Relaxed structures: GdCl3

Films of GdCl3 with (0001) faces were cut to different thicknesses. Each has the bulk's composition, and bare surfaces. The in-plane lattice was held at the bulk's, and all atoms relaxed.

GdCl3 (P63/m), spin-polarized, relaxed in PBE (VASP):
{"group": "P6_3/m", "cell": {"a": 7.562, "c": 4.056}, "sites": [["Cl", "6h", 0.0921, 0.3947, 0.75], ["Gd", "2c", "1/3", "2/3", 0.25]]}

The (0001) surface of GdCl3 (P63/m), 4.1 Å film, spin-polarized, relaxed in PBE (VASP):
8
Lattice="7.5589 0 0 -3.7794 6.5462 0 0 0 15.0278" pbc="T T F"
Cl 3.076 0 6.017
Cl -1.538 2.664 6.017
Cl 2.242 3.882 6.017
Gd 3.779 2.182 7.514
Gd 0 4.364 7.513
Cl 4.483 0 9.011
Cl 1.538 2.664 9.011
Cl -2.241 3.882 9.011

The (0001) surface of GdCl3 (P63/m), 6.1 Å film, spin-polarized, relaxed in PBE (VASP):
12
Lattice="7.5589 0 0 -3.7794 6.5462 0 0 0 17.0557" pbc="T T F"
Cl -1.211 2.732 6.233
Cl 2.019 4.131 6.233
Cl -0.808 6.229 6.233
Gd 3.779 2.182 6.68
Cl 5.05 0.51 8.528
Cl 1.696 1.918 8.528
Cl 4.592 4.118 8.528
Gd 0 4.364 8.528
Gd 3.779 2.182 10.375
Cl -1.211 2.732 10.823
Cl 2.019 4.131 10.823
Cl -0.808 6.229 10.823

The (0001) surface of GdCl3 (P63/m), 8.1 Å film, spin-polarized, relaxed in PBE (VASP):
16
Lattice="7.5589 0 0 -3.7794 6.5462 0 0 0 19.0835" pbc="T T F"
Cl -1.208 2.724 6.202
Cl 2.024 4.139 6.202
Cl -0.817 6.23 6.202
Gd 3.779 2.182 6.869
Gd 0 4.364 8.161
Cl 4.958 0.566 8.662
Cl 1.791 1.969 8.662
Cl 4.589 4.011 8.662
Cl -0.81 2.536 10.422
Cl 1.988 4.577 10.422
Cl -1.179 5.98 10.422
Gd 3.779 2.182 10.923
Gd 0 4.364 12.215
Cl 4.596 0.316 12.881
Cl 1.755 2.408 12.881
Cl 4.987 3.822 12.881
